Relaxed structures: Co2AgCu2

The amount of Zn in Co2AgCu2 was varied, by putting it in place of one Co atom (site 4 of 4) in cells of 30 and 10 atoms. In each cell the atoms and the lattice relaxed.

Zn substituting for Co (site 4 of 4) in Co2AgCu2 (P3m1), 8.33% Zn, spin-polarized, relaxed in PBEsol:
{"group": "P31m", "cell": {"a": 4.489, "c": 21.024}, "sites": [["Ag", "1a", 0, 0, 0.2624], ["Ag", "2b", "1/3", "2/3", 0.2633], ["Ag", "3c", 0, 0.3334, 0.1416], ["Co", "1a", 0, 0, 0.4672], ["Co", "1a", 0, 0, 0.6472], ["Co", "2b", "1/3", "2/3", 0.4672], ["Co", "2b", "1/3", "2/3", 0.6468], ["Co", "2b", "1/3", "2/3", 0.84], ["Co", "3c", 0, 0.3335, 0.557], ["Cu", "1a", 0, 0, 0.0325], ["Cu", "2b", "1/3", "2/3", 0.0329], ["Cu", "3c", 0, 0.3329, 0.3718], ["Cu", "3c", 0, 0.3385, 0.9368], ["Cu", "3c", 0, 0.3389, 0.743], ["Zn", "1a", 0, 0, 0.84]]}

Zn substituting for Co (site 4 of 4) in Co2AgCu2 (P3m1), 25% Zn, spin-polarized, relaxed in PBEsol:
10
Lattice="2.6111 0 0 -1.3055 2.2613 0 0 0 21.0218" pbc="T T T"
Cu 1.306 0.754 0.728
Ag 0 0 3.004
Ag 1.306 0.754 5.54
Cu 0 0 7.811
Co 1.306 0.754 9.807
Co 0 0 11.685
Co 1.306 0.754 13.563
Cu 0 0 15.571
Zn 1.306 0.754 17.659
Cu 0 0 19.74
